Relaxed structures from a DFT study of Sb on In's site in InAs (F-43m)

They can include metastable forms, forms that only their symmetry keeps from distorting, and reference structures, such as a clean host or a free molecule. Many lattices were held, and may come from another functional.

A supercell with the defect (32 As, 31 In and 1 Sb atoms, charge +2), relaxed in r2SCAN:
64
Lattice="0 12.2627 0 -12.2627 0 0 0 0 12.2627" pbc="T T T"
In -6.132 -0.001 0.001
Sb -0.001 -0.001 0.001
In -6.132 6.131 0.001
In 0 6.13 0.001
In -3.092 3.09 0.059
In -9.172 9.171 0.059
As -10.732 1.531 1.529
As -4.618 1.536 1.534
As -7.672 4.591 1.534
As -1.534 4.619 1.534
As -10.727 7.645 1.534
As -4.589 7.674 1.534
As -7.643 10.729 1.534
As -1.529 10.734 1.529
In -3.092 0.058 3.092
In -6.137 3.074 3.075
In -0.059 3.09 3.092
In -9.189 6.126 3.075
In -3.075 6.135 3.075
In -12.205 9.171 3.092
In -6.128 9.188 3.075
In -9.173 12.204 3.092
As -7.672 1.536 4.589
As -1.534 1.536 4.618
As -10.727 4.591 4.589
As -4.6 4.602 4.6
As -7.661 7.662 4.6
As -1.534 7.674 4.589
As -10.727 10.729 4.618
As -4.589 10.729 4.589
In -6.132 -0.001 6.132
In -0.001 -0.001 6.132
In -9.189 3.073 6.128
In -3.075 3.073 6.136
In -6.132 6.13 6.133
In -0.001 6.131 6.132
In -9.189 9.187 6.137
In -3.075 9.188 6.128
As -10.727 1.535 7.644
As -1.534 10.729 7.644
As -4.589 1.536 7.672
As -7.661 4.601 7.661
As -1.535 4.591 7.672
As -10.727 7.674 7.672
As -4.6 7.663 7.661
As -7.672 10.728 7.672
In -9.173 0.057 9.173
In -12.205 3.09 9.172
In -6.128 3.073 9.189
In -9.19 6.135 9.189
In -3.075 6.126 9.19
In -6.136 9.188 9.189
In -0.059 9.171 9.173
In -3.092 12.204 9.173
As -7.643 1.535 10.727
As -1.529 1.531 10.732
As -10.727 4.619 10.727
As -4.589 4.591 10.727
As -1.533 7.645 10.727
As -7.672 7.674 10.726
As -10.732 10.734 10.733
As -4.617 10.729 10.727
In -9.173 3.09 12.205
In -3.091 9.171 12.205

A supercell with the defect (108 As, 107 In and 1 Sb atoms, charge +2), relaxed in r2SCAN:
216
Lattice="0 18.3941 0 -18.3941 0 0 0 0 18.3941" pbc="T T T"
In -12.233 0.001 -0.001
In -6.161 -0.001 0.001
Sb -0.002 -0.001 0.002
In -9.196 3.072 -0.001
In -6.126 6.126 0.001
In 0.001 6.161 0
In -15.322 9.198 -0.001
In -3.071 9.196 0
In -0.001 12.232 0.001
In -12.269 12.269 0.002
In -6.127 12.266 -0.002
In -9.197 15.322 0
In -3.092 3.092 0.064
In -15.302 15.302 0.064
As -16.864 1.531 1.525
As -10.722 1.536 1.535
As -4.628 1.533 1.536
As -13.809 4.585 1.538
As -7.667 4.602 1.532
As -1.535 4.628 1.535
As -16.858 7.672 1.535
As -10.735 7.659 1.53
As -4.603 7.666 1.532
As -13.792 10.727 1.532
As -7.661 10.732 1.532
As -1.537 10.721 1.537
As -16.861 13.766 1.535
As -10.727 13.791 1.532
As -4.587 13.806 1.542
As -13.766 16.859 1.535
As -7.673 16.857 1.537
As -1.532 16.862 1.532
In -9.198 0 3.071
In -3.095 0.061 3.096
In -12.254 3.064 3.063
In -6.152 3.081 3.082
In -0.064 3.092 3.092
In -15.33 6.14 3.064
In -9.199 6.136 3.066
In -3.082 6.151 3.082
In -12.258 9.195 3.066
In -6.136 9.198 3.068
In 0 9.196 3.071
In -15.314 12.242 3.081
In -9.196 12.257 3.067
In -3.066 12.252 3.067
In -18.333 15.299 3.095
In -12.242 15.312 3.082
In -6.141 15.328 3.067
In -15.302 18.33 3.092
As -13.81 1.538 4.583
As -7.668 1.53 4.603
As -1.536 1.534 4.629
As -16.856 4.584 4.583
As -10.731 4.597 4.597
As -4.603 4.601 4.603
As -13.796 7.663 4.598
As -7.667 7.664 4.6
As -1.532 7.666 4.603
As -16.864 10.726 4.603
As -10.73 10.728 4.599
As -4.6 10.729 4.601
As -13.795 13.793 4.601
As -7.665 13.794 4.6
As -1.541 13.806 4.588
As -16.861 16.859 4.628
As -10.728 16.862 4.603
As -4.587 16.853 4.588
In -6.128 0.002 6.128
In -15.329 3.065 6.137
In -9.2 3.067 6.136
In -12.261 6.133 6.131
In -6.137 6.135 6.137
In -0.002 6.125 6.125
In -15.326 9.195 6.135
In -9.197 9.197 6.134
In -3.067 9.198 6.137
In -18.392 12.266 6.128
In -12.26 12.26 6.134
In -6.133 12.261 6.133
In -9.196 15.327 6.137
In -3.065 15.328 6.142
In -12.269 18.392 6.125
In -0.001 -0.001 6.162
In -3.083 3.082 6.153
In -15.314 15.313 6.152
As -16.858 1.536 7.67
As -10.735 1.529 7.659
As -4.603 1.53 7.668
As -13.796 4.598 7.661
As -7.666 4.597 7.666
As -1.532 4.602 7.667
As -16.864 7.659 7.658
As -10.731 7.664 7.664
As -4.6 7.664 7.667
As -13.796 10.729 7.665
As -7.665 10.729 7.665
As -1.531 10.732 7.662
As -16.864 13.791 7.668
As -10.73 13.794 7.666
As -4.599 13.794 7.665
As -13.793 16.862 7.667
As -7.662 16.862 7.662
As -1.537 16.857 7.674
In -15.322 0.001 9.196
In -9.198 0.003 9.198
In -3.071 0 9.199
In -12.257 3.069 9.192
In -6.135 3.067 9.2
In 0.001 3.072 9.196
In -15.325 6.137 9.192
In -9.196 6.135 9.197
In -3.067 6.136 9.199
In -18.391 9.197 9.197
In -12.26 9.198 9.196
In -6.134 9.197 9.198
In -15.326 12.259 9.199
In -9.197 12.26 9.197
In -3.067 12.258 9.196
In -12.259 15.328 9.199
In -6.136 15.327 9.196
In 0 15.323 9.199
As -13.79 1.533 10.725
As -7.659 1.53 10.735
As -1.534 1.536 10.722
As -16.862 4.604 10.725
As -10.728 4.599 10.728
As -4.598 4.598 10.731
As -13.795 7.667 10.727
As -7.664 7.663 10.731
As -1.53 7.659 10.735
As -16.864 10.736 10.735
As -10.731 10.731 10.73
As -4.6 10.728 10.73
As -13.796 13.797 10.732
As -7.667 13.794 10.73
As -1.532 13.791 10.728
As -16.858 16.859 10.722
As -10.735 16.864 10.735
As -4.603 16.862 10.728
In 0.001 0.001 12.234
In -15.31 3.084 12.239
In -3.082 15.312 12.243
In -12.268 0.005 12.268
In -9.193 3.069 12.257
In -3.063 3.064 12.254
In -18.39 6.127 12.267
In -12.258 6.137 12.256
In -6.131 6.133 12.261
In -15.325 9.202 12.257
In -9.197 9.198 12.26
In -3.066 9.195 12.258
In -12.261 12.264 12.261
In -6.137 12.258 12.259
In -0.002 12.268 12.269
In -15.33 15.331 12.255
In -9.199 15.328 12.258
In -6.125 18.392 12.269
As -16.857 1.537 13.763
As -10.725 1.533 13.79
As -4.583 1.538 13.81
As -13.791 4.603 13.791
As -7.661 4.598 13.796
As -1.538 4.585 13.809
As -16.861 7.669 13.79
As -10.728 7.666 13.794
As -4.597 7.663 13.796
As -13.795 10.733 13.796
As -7.666 10.728 13.796
As -1.532 10.727 13.792
As -16.856 13.811 13.81
As -10.731 13.797 13.797
As -4.603 13.791 13.793
As -13.809 16.856 13.809
As -7.667 16.862 13.792
As -1.535 16.859 13.766
In -9.196 0.001 15.323
In -15.298 0.067 15.299
In -18.327 3.096 15.299
In -12.24 3.084 15.309
In -6.137 3.065 15.33
In -9.193 6.137 15.324
In -3.063 6.14 15.33
In -15.31 6.155 15.31
In -12.256 9.202 15.325
In -6.135 9.194 15.327
In 0.002 9.198 15.322
In -3.082 12.242 15.313
In -15.329 12.256 15.329
In -9.199 12.259 15.327
In -12.254 15.331 15.33
In -6.151 15.312 15.313
In -0.064 15.302 15.303
In -3.092 18.331 15.302
As -13.763 1.537 16.857
As -7.67 1.536 16.859
As -1.525 1.531 16.864
As -16.857 4.631 16.857
As -10.725 4.604 16.861
As -4.583 4.584 16.856
As -13.79 7.669 16.861
As -7.659 7.659 16.864
As -1.534 7.672 16.858
As -16.858 10.724 16.858
As -10.735 10.736 16.864
As -4.603 10.726 16.864
As -13.81 13.811 16.856
As -7.667 13.791 16.864
As -1.536 13.766 16.86
As -16.863 16.87 16.863
As -10.721 16.859 16.859
As -4.628 16.858 16.861
In -15.298 3.096 18.327
In -3.095 15.299 18.333
In -12.267 6.127 18.389
In -9.198 9.197 18.392

A supercell with the defect (32 As, 31 In and 1 Sb atoms, charge +2), relaxed in HSE06 with r2SCAN's correction to the forces for the k-mesh:
64
Lattice="0 12.2189 0 -12.2189 0 0 0 0 12.2189" pbc="T T T"
In -6.109 0 0
Sb 0 0 0
In -6.11 6.109 0.002
In 0 6.109 0
In -3.08 3.079 0.06
In -9.14 9.139 0.06
As -10.698 1.521 1.52
As -4.602 1.531 1.529
As -7.645 4.574 1.529
As -1.529 4.603 1.529
As -10.688 7.617 1.529
As -4.572 7.648 1.528
As -7.616 10.69 1.529
As -1.519 10.7 1.519
In -3.08 0.059 3.08
In -6.116 3.063 3.065
In -0.06 3.079 3.08
In -9.156 6.103 3.065
In -3.065 6.114 3.064
In -12.16 9.139 3.08
In -6.105 9.154 3.065
In -9.14 12.159 3.08
As -7.645 1.529 4.573
As -1.529 1.531 4.602
As -10.69 4.574 4.573
As -4.584 4.585 4.584
As -7.633 7.635 4.584
As -1.528 7.647 4.572
As -10.688 10.69 4.602
As -4.572 10.69 4.572
In 0 0 6.11
In -9.155 3.064 6.105
In -3.066 3.063 6.116
In -6.109 6.109 6.11
In -0.002 6.109 6.11
In -9.156 9.154 6.116
In -3.065 9.154 6.105
In -6.11 12.217 6.11
As -10.688 1.531 7.616
As -4.573 1.529 7.646
As -7.633 4.585 7.633
As -1.529 4.573 7.645
As -10.69 7.646 7.645
As -4.584 7.635 7.634
As -7.645 10.69 7.646
As -1.529 10.69 7.616
In -9.14 0.059 9.14
In -12.16 3.079 9.14
In -0.06 9.139 9.14
In -3.08 12.159 9.14
In -6.105 3.064 9.155
In -9.155 6.114 9.154
In -3.065 6.103 9.156
In -6.116 9.153 9.156
As -7.616 1.53 10.689
As -1.52 1.521 10.698
As -10.688 4.603 10.688
As -4.573 4.573 10.69
As -7.645 7.646 10.689
As -1.529 7.617 10.688
As -10.698 10.699 10.698
As -4.602 10.689 10.688
In -9.139 3.079 12.16
In -3.079 9.139 12.16

A supercell with the defect (32 As, 31 In and 1 Sb atoms, charge +2), relaxed in PBEsol with r2SCAN's correction to the forces for the k-mesh:
64
Lattice="0 12.2452 0 -12.2452 0 0 0 0 12.2452" pbc="T T T"
In -6.122 -0.001 0.001
Sb -0.001 -0.001 0.001
In -6.122 6.123 0
In 0.001 6.12 0
In -3.084 3.083 0.059
In -9.162 9.161 0.058
As -10.713 1.533 1.53
As -4.613 1.534 1.532
As -7.662 4.584 1.533
As -1.533 4.615 1.533
As -10.712 7.632 1.532
As -4.583 7.663 1.533
As -7.631 10.712 1.533
As -1.531 10.715 1.531
In -3.085 0.058 3.085
In -6.129 3.07 3.071
In -0.059 3.084 3.084
In -9.176 6.117 3.071
In -3.072 6.127 3.072
In -12.188 9.159 3.084
In -6.119 9.174 3.072
In -9.163 12.187 3.083
As -7.663 1.533 4.582
As -1.532 1.534 4.613
As -10.712 4.583 4.582
As -4.595 4.595 4.595
As -7.651 7.651 4.595
As -1.533 7.663 4.583
As -10.712 10.712 4.612
As -4.583 10.713 4.583
In -6.123 0.001 6.122
In -9.175 3.07 6.118
In -3.071 3.069 6.128
In -6.123 6.122 6.124
In 0.001 6.123 6.123
In -9.176 9.175 6.128
In -3.072 9.174 6.119
In -0.001 12.244 6.122
As -10.712 1.533 7.63
As -1.533 10.713 7.631
As -4.582 1.533 7.663
As -7.651 4.595 7.65
As -1.533 4.584 7.662
As -10.712 7.664 7.663
As -4.594 7.651 7.651
As -7.662 10.713 7.662
In -9.161 0.059 9.161
In -12.188 3.083 9.16
In -6.118 3.071 9.175
In -9.176 6.128 9.175
In -3.07 6.117 9.176
In -6.128 9.175 9.176
In -0.058 9.162 9.163
In -3.084 12.187 9.162
As -7.63 1.534 10.711
As -1.53 1.532 10.713
As -10.711 4.613 10.71
As -4.582 4.583 10.712
As -1.531 7.632 10.712
As -7.662 7.663 10.712
As -10.713 10.716 10.713
As -4.612 10.712 10.712
In -9.16 3.084 12.187
In -3.084 9.16 12.188
